Relaxed structures: InGa3Al2N6

In InGa3Al2N6, one Al atom in 6 (site 2 of 2) was replaced by Mn or Cd. All runs used one cell of 36 atoms, in which the atoms and the lattice relaxed.

Mn substituting for Al (site 2 of 2) in InGa3Al2N6 (P3m1), 1 in 6, spin-polarized, relaxed in PBEsol (VASP):
{"group": "P31m", "cell": {"a": 5.589, "c": 15.656}, "sites": [["Al", "2b", "1/3", "2/3", 0.6689], ["Al", "3c", 0, 0.3369, 0.5134], ["Ga", "1a", 0, 0, 0.9935], ["Ga", "2b", "1/3", "2/3", 0.993], ["Ga", "3c", 0, 0.3328, 0.1576], ["Ga", "3c", 0, 0.3365, 0.8285], ["In", "1a", 0, 0, 0.3395], ["In", "2b", "1/3", "2/3", 0.3375], ["Mn", "1a", 0, 0, 0.6658], ["N", "1a", 0, 0, 0.1178], ["N", "1a", 0, 0, 0.4805], ["N", "1a", 0, 0, 0.787], ["N", "2b", "1/3", "2/3", 0.1177], ["N", "2b", "1/3", "2/3", 0.4763], ["N", "2b", "1/3", "2/3", 0.79], ["N", "3c", 0, 0.3318, 0.2804], ["N", "3c", 0, 0.3322, 0.9532], ["N", "3c", 0, 0.3506, 0.6332]]}

Cd substituting for Al (site 2 of 2) in InGa3Al2N6 (P3m1), 1 in 6, spin-polarized, relaxed in PBEsol (VASP):
{"group": "P31m", "cell": {"a": 5.604, "c": 15.841}, "sites": [["Al", "2b", "1/3", "2/3", 0.331], ["Al", "3c", 0, 0.6589, 0.4892], ["Cd", "1a", 0, 0, 0.3347], ["Ga", "1a", 0, 0, 0.0075], ["Ga", "2b", "1/3", "2/3", 0.0046], ["Ga", "3c", 0, 0.6625, 0.168], ["Ga", "3c", 0, 0.6688, 0.8429], ["In", "1a", 0, 0, 0.6594], ["In", "2b", "1/3", "2/3", 0.6646], ["N", "1a", 0, 0, 0.1943], ["N", "1a", 0, 0, 0.5221], ["N", "1a", 0, 0, 0.883], ["N", "2b", "1/3", "2/3", 0.209], ["N", "2b", "1/3", "2/3", 0.5293], ["N", "2b", "1/3", "2/3", 0.8808], ["N", "3c", 0, 0.6195, 0.3724], ["N", "3c", 0, 0.6636, 0.0431], ["N", "3c", 0, 0.6705, 0.7212]]}
